Relaxed structures: SrSnGeO5

In SrSnGeO5, one Ge atom in 4 was replaced by In or Bi. All runs used one cell of 32 atoms, in which the atoms and the lattice relaxed.

SrSnGeO5 (C2/c), relaxed in HSE06:
{"group": "C2/c", "cell": {"a": 6.941, "b": 9.301, "c": 7.343, "beta": 113.64}, "sites": [["Ge", "4e", 0, 0.3148, 0.25], ["O", "4e", 0, 0.0752, 0.75], ["O", "8f", 0.1026, 0.2077, 0.1124], ["O", "8f", 0.1853, 0.4329, 0.4169], ["Sn", "4a", 0, 0, 0], ["Sr", "4e", 0, 0.3336, 0.75]]}

SrSnGeO5 (C2/c), relaxed in r2SCAN+rVV10:
{"group": "C2/c", "cell": {"a": 6.873, "b": 9.305, "c": 7.279, "beta": 113.13}, "sites": [["Ge", "4e", 0, 0.3143, 0.25], ["O", "4e", 0, 0.0778, 0.75], ["O", "8f", 0.106, 0.2071, 0.1127], ["O", "8f", 0.1837, 0.4312, 0.4232], ["Sn", "4a", 0, 0, 0], ["Sr", "4e", 0, 0.3361, 0.75]]}

In substituting for Ge in SrSnGeO5 (C2/c), 1 in 4, spin-polarized, relaxed in HSE06:
32
Lattice="-7.0439 0 0.0941 0.4523 -4.7077 6.7516 0.4523 4.7077 6.7516" pbc="T T T"
O -0.736 -0.653 1.766
O -3.476 -0.622 2.813
Sn -1.574 -0.019 3.424
O -6.613 0.388 3.968
O -1.19 -1.96 4.167
Ge -2.302 -2.95 5.099
Sr -5.824 -1.678 5.146
O -2.302 0.726 5.099
In -5.824 1.873 5.146
Sr -2.302 3.176 5.099
O -3.414 -1.96 6.031
O -1.511 -4.031 6.233
O -0.102 2.854 6.178
O -5.035 0.388 6.324
Sn 0.419 -4.686 6.777
Sn -3.031 -0.019 6.774
O -1.129 -0.622 7.385
O -4.675 4.066 7.394
O -2.762 1.956 7.542
O -6.223 -2.749 7.604
O -3.868 -0.653 8.432
Sr -3.783 -3.099 8.455
Ge -0.29 -1.748 8.457
Sr -0.369 1.609 8.494
Ge -3.862 2.96 8.493
O -1.39 -2.752 9.408
O -4.973 1.959 9.44
O 0.523 -0.642 9.556
Sn -4.571 0.022 10.173
O -2.641 0.677 10.716
O -4.05 -1.853 10.772
O -5.372 0.63 11.898

In substituting for Ge in SrSnGeO5 (C2/c), 1 in 4, spin-polarized, relaxed in PBEsol:
32
Lattice="-7.003 0 0.075 0.4681 -4.7086 6.7598 0.4681 4.7086 6.7598" pbc="T T T"
O -0.745 -0.694 1.74
O -3.476 -0.611 2.842
Sn -1.546 -0.008 3.424
O -6.57 0.391 3.893
O -1.145 -1.964 4.16
Ge -2.275 -2.947 5.098
Sr -5.777 -1.621 5.136
O -2.275 0.767 5.098
In -5.777 1.819 5.136
Sr -2.275 3.191 5.098
O -3.405 -1.964 6.036
O -0.095 2.844 6.182
O -1.513 -4.042 6.263
O -4.983 0.391 6.378
Sn 0.441 -4.688 6.768
Sn -3.004 -0.008 6.772
O -1.074 -0.611 7.354
O -4.6 4.073 7.361
O -6.14 -2.748 7.589
O -2.679 1.964 7.555
Sr -3.75 -3.129 8.453
Ge -0.27 -1.753 8.461
O -3.806 -0.694 8.456
Sr -0.332 1.58 8.503
Ge -3.812 2.956 8.494
O -1.403 -2.745 9.401
O -4.945 1.961 9.441
O 0.518 -0.636 9.595
Sn -4.523 0.021 10.188
O -2.569 0.666 10.693
O -3.987 -1.865 10.774
O -5.309 0.691 11.895

In substituting for Ge in SrSnGeO5 (C2/c), 1 in 4, spin-polarized, relaxed in r2SCAN:
32
Lattice="-7.0083 0 0.0688 0.4746 -4.7101 6.7696 0.4746 4.7101 6.7696" pbc="T T T"
O -0.746 -0.67 1.743
O -3.463 -0.629 2.827
Sn -1.549 -0.01 3.427
O -6.578 0.399 3.897
O -1.157 -1.958 4.168
Ge -2.272 -2.946 5.103
Sr -5.776 -1.631 5.137
O -2.272 0.744 5.103
In -5.776 1.824 5.137
Sr -2.272 3.19 5.103
O -3.387 -1.958 6.038
O -0.08 2.854 6.188
O -1.494 -4.027 6.256
O -4.974 0.399 6.378
Sn 0.447 -4.687 6.779
Sn -2.996 -0.01 6.779
O -1.082 -0.629 7.379
O -4.61 4.06 7.382
O -6.152 -2.753 7.598
O -2.691 1.958 7.563
Sr -3.744 -3.125 8.462
Ge -0.262 -1.755 8.474
O -3.799 -0.67 8.463
Sr -0.326 1.585 8.513
Ge -3.808 2.955 8.502
O -1.378 -2.752 9.413
O -4.926 1.957 9.446
O 0.54 -0.65 9.594
Sn -4.517 0.023 10.197
O -2.575 0.683 10.72
O -3.989 -1.856 10.787
O -5.302 0.666 11.907

In substituting for Ge in SrSnGeO5 (C2/c), 1 in 4, spin-polarized, relaxed in r2SCAN+rVV10:
32
Lattice="-6.9591 0 0.0536 0.4856 -4.7015 6.7442 0.4856 4.7015 6.7442" pbc="T T T"
O -0.734 -0.681 1.735
O -3.446 -0.634 2.83
Sn -1.53 -0.009 3.41
O -6.505 0.404 3.841
O -1.129 -1.95 4.152
Ge -2.245 -2.939 5.078
Sr -5.725 -1.618 5.105
O -2.245 0.755 5.078
In -5.725 1.817 5.105
Sr -2.245 3.194 5.078
O -3.362 -1.95 6.004
O -1.484 -4.013 6.248
O -0.074 2.85 6.167
O -4.945 0.404 6.369
Sn -2.961 -0.009 6.746
Sn 0.46 -4.678 6.755
O -1.045 -0.634 7.327
O -4.547 4.047 7.321
O -2.647 1.95 7.53
O -6.081 -2.75 7.556
Sr -3.699 -3.13 8.42
Ge -0.241 -1.752 8.44
O -3.757 -0.681 8.422
Sr -0.306 1.572 8.481
Ge -3.764 2.949 8.461
O -1.358 -2.751 9.371
O -4.884 1.951 9.398
O 0.542 -0.654 9.58
Sn -4.465 0.023 10.146
O -3.932 -1.852 10.734
O -2.521 0.688 10.653
O -5.239 0.677 11.849

Bi substituting for Ge in SrSnGeO5 (C2/c), 1 in 4, spin-polarized, relaxed in HSE06:
32
Lattice="-7.0523 0 0.0427 0.5033 -4.703 6.8169 0.5033 4.703 6.8169" pbc="T T T"
Sn -0.052 0.033 0.052
O -0.865 -0.669 1.713
O -3.507 -0.6 2.835
Sn -1.561 -0.001 3.421
O -6.643 0.372 3.938
O -1.165 -1.947 4.183
Ge -2.267 -2.93 5.129
O -2.267 0.731 5.129
Sr -2.267 3.187 5.129
Sr -5.793 -1.685 5.15
Bi -5.793 1.783 5.15
O -3.37 -1.947 6.074
O -1.466 -4.012 6.256
O -0.115 2.825 6.29
O -4.943 0.372 6.363
Sn -2.973 -0.001 6.836
O -1.027 -0.6 7.423
O -4.658 4.052 7.444
O -6.163 -2.744 7.612
O -2.718 1.978 7.602
Sr -3.675 -3.091 8.433
Ge -0.215 -1.726 8.516
O -3.669 -0.669 8.544
Sr -0.356 1.612 8.641
Ge -3.816 2.977 8.559
O -1.314 -2.725 9.472
O -4.921 1.959 9.505
O 0.627 -0.651 9.63
Sn -4.482 0.033 10.205
O -3.916 -1.878 10.784
O -2.565 0.691 10.818
O -5.29 0.575 11.967

Bi substituting for Ge in SrSnGeO5 (C2/c), 1 in 4, spin-polarized, relaxed in PBEsol:
32
Lattice="-7.0081 0 0.0227 0.5194 -4.7176 6.8003 0.5194 4.7176 6.8003" pbc="T T T"
Sn -0.049 0.035 0.051
O -0.872 -0.716 1.697
O -3.515 -0.599 2.86
Sn -1.545 -0.001 3.407
O -6.556 0.364 3.834
O -1.112 -1.949 4.174
Ge -2.239 -2.935 5.109
Sr -5.743 -1.668 5.12
O -2.239 0.777 5.109
Bi -5.743 1.773 5.12
Sr -2.239 3.222 5.109
O -3.365 -1.949 6.043
O -1.478 -4.022 6.282
O -0.112 2.84 6.268
O -4.93 0.364 6.406
Sn -2.932 -0.001 6.811
O -0.962 -0.599 7.357
O -4.572 4.063 7.365
O -6.067 -2.752 7.576
O -2.645 1.983 7.578
Sr -3.625 -3.126 8.391
Ge -0.189 -1.735 8.492
O -3.605 -0.716 8.52
Ge -3.768 2.982 8.525
Sr -0.333 1.592 8.627
O -1.313 -2.735 9.44
O -4.899 1.966 9.464
O 0.615 -0.655 9.653
Sn -4.428 0.035 10.166
O -3.846 -1.877 10.749
O -2.479 0.695 10.736
O -5.223 0.627 11.92

Bi substituting for Ge in SrSnGeO5 (C2/c), 1 in 4, spin-polarized, relaxed in r2SCAN:
32
Lattice="-7.0145 0 0.018 0.5244 -4.7168 6.8161 0.5244 4.7168 6.8161" pbc="T T T"
Sn -0.051 0.034 0.053
O -0.872 -0.687 1.703
O -3.502 -0.615 2.852
Sn -1.543 -0.001 3.414
O -6.569 0.372 3.857
O -1.126 -1.944 4.184
Ge -2.237 -2.931 5.119
Sr -5.744 -1.677 5.128
O -2.237 0.752 5.119
Bi -5.744 1.777 5.128
Sr -2.237 3.217 5.119
O -3.348 -1.944 6.054
O -1.457 -4.007 6.275
O -0.102 2.842 6.288
O -4.919 0.372 6.398
Sn -2.931 -0.001 6.824
O -0.973 -0.615 7.385
O -4.589 4.054 7.405
O -6.083 -2.756 7.591
O -2.663 1.98 7.592
Sr -3.622 -3.118 8.412
Ge -0.182 -1.736 8.51
O -3.602 -0.687 8.535
Ge -3.768 2.981 8.544
Sr -0.328 1.598 8.642
O -1.287 -2.736 9.462
O -4.882 1.96 9.481
O 0.639 -0.662 9.649
Sn -4.424 0.034 10.184
O -3.848 -1.875 10.766
O -2.493 0.709 10.779
O -5.22 0.592 11.944

Bi substituting for Ge in SrSnGeO5 (C2/c), 1 in 4, spin-polarized, relaxed in r2SCAN+rVV10:
32
Lattice="-6.9599 0 0.0001 0.5378 -4.7081 6.7921 0.5378 4.7081 6.7921" pbc="T T T"
Sn -0.049 0.034 0.053
O -0.873 -0.699 1.689
O -3.484 -0.62 2.858
Sn -1.523 0 3.396
O -6.488 0.375 3.788
O -1.094 -1.934 4.168
Ge -2.207 -2.922 5.094
Sr -5.687 -1.664 5.094
O -2.207 0.765 5.094
Bi -5.687 1.764 5.094
Sr -2.207 3.224 5.094
O -3.319 -1.934 6.02
O -1.444 -3.992 6.267
O -0.09 2.838 6.261
O -4.885 0.375 6.4
Sn -2.89 0 6.792
O -0.93 -0.62 7.331
O -4.52 4.042 7.348
O -6.002 -2.754 7.548
O -2.612 1.973 7.56
Sr -3.573 -3.124 8.371
Ge -0.159 -1.733 8.475
O -3.54 -0.699 8.499
Ge -3.717 2.975 8.505
Sr -0.303 1.584 8.609
O -1.263 -2.735 9.421
O -4.834 1.954 9.432
O 0.645 -0.666 9.633
Sn -4.365 0.034 10.135
O -3.786 -1.87 10.72
O -2.431 0.716 10.713
O -5.149 0.604 11.886
